Relaxed structures: Hf4CN3

In Hf4CN3, every N atom was replaced by O or P. Each began in the structure of Hf4CN3, and the atoms and the lattice relaxed within its symmetry.

Hf4CO3 (Pmmm), held on the lattice of Hf4CN3, relaxed in PBE (VASP):
{"group": "Pmmm", "cell": {"a": 3.234, "b": 4.55, "c": 6.463}, "sites": [["C", "1b", 0.5, 0, 0], ["Hf", "1f", 0.5, 0.5, 0], ["Hf", "1h", 0.5, 0.5, 0.5], ["Hf", "2q", 0, 0, 0.2381], ["O", "1d", 0.5, 0, 0.5], ["O", "2r", 0, 0.5, 0.2437]]}
